Relaxed structures: ScNi3Ga2

A uniaxial stress strained ScNi3Ga2 along [0001]. Positive strain is tensile. Indices refer to the conventional cell of the ordered crystal (P63/mmc). The atoms and the rest of the lattice relaxed, so that the only stress is the imposed one.

ScNi3Ga2 (P63/mmc), relaxed in PBEsol:
{"group": "P6_3/mmc", "cell": {"a": 4.042, "c": 11.202}, "sites": [["Ga", "4f", "1/3", "2/3", 0.5876], ["Ni", "2a", 0, 0, 0], ["Ni", "4f", "1/3", "2/3", 0.1302], ["Sc", "2b", 0, 0, 0.25]]}

ScNi3Ga2 (P63/mmc), relaxed in HSE06:
{"group": "P6_3/mmc", "cell": {"a": 4.062, "c": 11.318}, "sites": [["Ga", "4f", "1/3", "2/3", 0.5848], ["Ni", "2a", 0, 0, 0], ["Ni", "4f", "1/3", "2/3", 0.1297], ["Sc", "2b", 0, 0, 0.25]]}

ScNi3Ga2 (P63/mmc), -1% uniaxial strain along [0001], relaxed in r2SCAN:
{"group": "P6_3/mmc", "cell": {"a": 4.057, "c": 11.217}, "sites": [["Ga", "4f", "1/3", "2/3", 0.587], ["Ni", "2a", 0, 0, 0], ["Ni", "4f", "1/3", "2/3", 0.1293], ["Sc", "2b", 0, 0, 0.25]]}

ScNi3Ga2 (P63/mmc), -1% uniaxial strain along [0001], relaxed in PBEsol:
{"group": "P6_3/mmc", "cell": {"a": 4.052, "c": 11.09}, "sites": [["Ga", "4f", "1/3", "2/3", 0.5887], ["Ni", "2a", 0, 0, 0], ["Ni", "4f", "1/3", "2/3", 0.1301], ["Sc", "2b", 0, 0, 0.25]]}

ScNi3Ga2 (P63/mmc), -1% uniaxial strain along [0001], relaxed in HSE06:
{"group": "P6_3/mmc", "cell": {"a": 4.072, "c": 11.205}, "sites": [["Ga", "4f", "1/3", "2/3", 0.5859], ["Ni", "2a", 0, 0, 0], ["Ni", "4f", "1/3", "2/3", 0.1297], ["Sc", "2b", 0, 0, 0.25]]}

ScNi3Ga2 (P63/mmc), -2% uniaxial strain along [0001], relaxed in r2SCAN:
{"group": "P6_3/mmc", "cell": {"a": 4.067, "c": 11.104}, "sites": [["Ga", "4f", "1/3", "2/3", 0.5881], ["Ni", "2a", 0, 0, 0], ["Ni", "4f", "1/3", "2/3", 0.1293], ["Sc", "2b", 0, 0, 0.25]]}

ScNi3Ga2 (P63/mmc), -2% uniaxial strain along [0001], relaxed in PBEsol:
{"group": "P6_3/mmc", "cell": {"a": 4.062, "c": 10.978}, "sites": [["Ga", "4f", "1/3", "2/3", 0.5898], ["Ni", "2a", 0, 0, 0], ["Ni", "4f", "1/3", "2/3", 0.13], ["Sc", "2b", 0, 0, 0.25]]}

ScNi3Ga2 (P63/mmc), -2% uniaxial strain along [0001], relaxed in HSE06:
{"group": "P6_3/mmc", "cell": {"a": 4.082, "c": 11.091}, "sites": [["Ga", "4f", "1/3", "2/3", 0.5869], ["Ni", "2a", 0, 0, 0], ["Ni", "4f", "1/3", "2/3", 0.1296], ["Sc", "2b", 0, 0, 0.25]]}

ScNi3Ga2 (P63/mmc), -3% uniaxial strain along [0001], relaxed in r2SCAN:
{"group": "P6_3/mmc", "cell": {"a": 4.077, "c": 10.99}, "sites": [["Ga", "4f", "1/3", "2/3", 0.5893], ["Ni", "2a", 0, 0, 0], ["Ni", "4f", "1/3", "2/3", 0.1292], ["Sc", "2b", 0, 0, 0.25]]}

ScNi3Ga2 (P63/mmc), -3% uniaxial strain along [0001], relaxed in PBEsol:
{"group": "P6_3/mmc", "cell": {"a": 4.072, "c": 10.866}, "sites": [["Ga", "4f", "1/3", "2/3", 0.5911], ["Ni", "2a", 0, 0, 0], ["Ni", "4f", "1/3", "2/3", 0.1298], ["Sc", "2b", 0, 0, 0.25]]}

ScNi3Ga2 (P63/mmc), -3% uniaxial strain along [0001], relaxed in HSE06:
{"group": "P6_3/mmc", "cell": {"a": 4.092, "c": 10.978}, "sites": [["Ga", "4f", "1/3", "2/3", 0.5881], ["Ni", "2a", 0, 0, 0], ["Ni", "4f", "1/3", "2/3", 0.1295], ["Sc", "2b", 0, 0, 0.25]]}

ScNi3Ga2 (P63/mmc), -3% uniaxial strain along [0001], other dimensions held, relaxed in r2SCAN:
{"group": "P6_3/mmc", "cell": {"a": 4.048, "c": 10.99}, "sites": [["Ga", "4f", "1/3", "2/3", 0.5889], ["Ni", "2a", 0, 0, 0], ["Ni", "4f", "1/3", "2/3", 0.1295], ["Sc", "2b", 0, 0, 0.25]]}

ScNi3Ga2 (P63/mmc), -3% uniaxial strain along [0001], other dimensions held, relaxed in PBEsol:
{"group": "P6_3/mmc", "cell": {"a": 4.042, "c": 10.866}, "sites": [["Ga", "4f", "1/3", "2/3", 0.5907], ["Ni", "2a", 0, 0, 0], ["Ni", "4f", "1/3", "2/3", 0.1301], ["Sc", "2b", 0, 0, 0.25]]}

ScNi3Ga2 (P63/mmc), -3% uniaxial strain along [0001], other dimensions held, relaxed in HSE06:
{"group": "P6_3/mmc", "cell": {"a": 4.062, "c": 10.978}, "sites": [["Ga", "4f", "1/3", "2/3", 0.5878], ["Ni", "2a", 0, 0, 0], ["Ni", "4f", "1/3", "2/3", 0.1298], ["Sc", "2b", 0, 0, 0.25]]}
